Crystal record: CaAl2Se4 (I-4)

This crystal was built from ZnAl2Se4 (I-4) by replacing Zn by Ca.

How was it computed?
We optimised the atoms and lattice with plane-wave PBEsol in VASP, keeping the symmetry. We then ran rSCAN (GPAW) on the result. For comparison we relaxed it with the machine-learned potential PET-OMAD-S.

Computing times, on virtual CPUs of a shared server
Method | k-points | One run
PBEsol (VASP) | 6×6×6 | not given
rSCAN (GPAW) | 6×6×6 | 5.3 min on 2 CPUs
PET-OMAD-S | n/a | under 1 s on 1 CPU
One run is the wall time to compute the 7-atom cell from scratch, at fixed geometry with those k-points, plus any analysis of its bands, orbitals and charges, which differs between methods.

The cell's proportions changed by 58% as it relaxed.

What does the calculation predict?
Band gap (eV): PBEsol gives 2.88, rSCAN gives 3.54
Formation energy (eV/atom): PBEsol gives −1.142
Volume per atom (Å³): PBEsol gives 25.30, PET-OMAD-S gives 25.32
Mean static permittivity: PBEsol gives 11.2
Bulk modulus (GPa): PBEsol gives 29, PET-OMAD-S gives 27
Harmonic-mean electron mass (m_e): PBEsol gives 0.243, rSCAN gives 0.307
Mean electronic permittivity: PBEsol gives 6.07
Shear modulus (GPa): PBEsol gives 16, PET-OMAD-S gives 14
Debye temperature from elasticity (K): PBEsol gives 228, PET-OMAD-S gives 214

In PBEsol the gap is nearly direct; the valence edge is mainly Se p.

What is known of its stability?
At 0 K, PBEsol finds no imaginary vibration at the zone centre.

Where are the atoms?
data_CaAl2Se4
_symmetry_space_group_name_H-M 'I-4'
_symmetry_Int_Tables_number 82
_cell_length_a 6.588
_cell_length_b 6.588
_cell_length_c 8.159
_cell_angle_alpha 90
_cell_angle_beta 90
_cell_angle_gamma 90
loop_
_atom_site_label
_atom_site_fract_x
_atom_site_fract_y
_atom_site_fract_z
Al1 0.5 0 0.25
Al2 0 0 0.5
Ca1 0 0 0
Se1 0.2222 0.2079 0.341

Ca has 4 Se at 2.96 Å; Al has 4 Se at 2.39 to 2.40 Å.